Computed properties of PrCrO3 (R-3c)

PrCrO3 was modelled from LaCoO3 (R-3c) by replacing Co by Cr, then replacing La by Pr.

Our DFT code relaxed the cell in PBEsol, with our DFT code's soft PAW datasets, plane waves to 420 eV, Gaussian smearing of 0.1 eV. A copy was also relaxed with the machine-learned potential PET-OMat-S, SCAN+rVV10 (VASP) and r2SCAN (our DFT code).

Computing times, on virtual CPUs of a shared AMD EPYC server
Method | k-points | One run
PBEsol (our DFT code) | 7×7×7 | 91 s on 1 CPU
SCAN+rVV10 (VASP) | 7×7×7 | not given
r2SCAN (our DFT code) | 7×7×7 | 2.1 min on 1 CPU
HSE06 (our DFT code) | 7×7×7 | 2.4 min on 12 CPUs
PET-OMat-S | n/a | under 1 s on 1 CPU
PBEsol+DMFT (w2dynamics) | 8×8×8 | not given
One run is the wall time to compute the 10-atom cell from scratch, at fixed geometry with those k-points, plus any analysis of its bands, orbitals and charges, which differs between methods. DMFT's k-points and times are for primitive cells, which can have fewer atoms, and one run covers its bands and all the iterations of its loop.

PBEsol often misses the gap of magnetic compounds like this one. PBEsol: Without U the 4f levels lie too near the Fermi level. SCAN+rVV10: Without U the 4f levels lie too near the Fermi level. r2SCAN: Without U the 4f levels lie too near the Fermi level. SCAN+rVV10 is the meta-GGA SCAN with nonlocal correlation for dispersion forces. The density of states is a broadened average over interpolated bands, and can be 20% or more from the value at the Fermi level itself. The spins were started parallel, and another order may lie lower.

The crystal is trigonal, R-3c (No. 167, hexagonal axes), with a = 5.469 Å, c = 12.949 Å. Its sites are O 18e (0, 0.4259, 1/4); Cr 6b (0, 0, 0); Pr 6a (0, 0, 1/4).

Formation energy (eV/atom): PBEsol gives −2.728, SCAN+rVV10 gives −3.251, r2SCAN gives −3.120
Spin moment per atom (μB): PBEsol gives 1.00, SCAN+rVV10 gives 1.00, r2SCAN gives 1.00
Volume per atom (Å³): PBEsol gives 11.18, PET-OMat-S gives 12.06, SCAN+rVV10 gives 11.41, r2SCAN gives 11.48
Density of states at E_F (states/eV per atom): PBEsol gives 1.57, SCAN+rVV10 gives 1.04, r2SCAN gives 1.05

It has no band gap in PBEsol, and the states at the Fermi level are mainly Pr f. Dynamical mean-field theory (PBEsol+DMFT in w2dynamics; U = 5.7 eV and J = 0.7 eV on Cr d; a static U of 8 eV on O p; no 4f states) describes the paramagnet at 600 K. Such results depend on U and J, and a gap is typically 0.6 eV off. The paramagnet is an insulator, whose states are 76% Cr d just below the gap and 81% just above. It has a gap of about 2.4 eV and unscreened d moments of up to 2.9 μB.

A sample of this composition has been made, with a cell that fits Pnma (Bull et al., 2023).

At 0 K, PET-OMat-S finds a vibration that is very soft or unstable.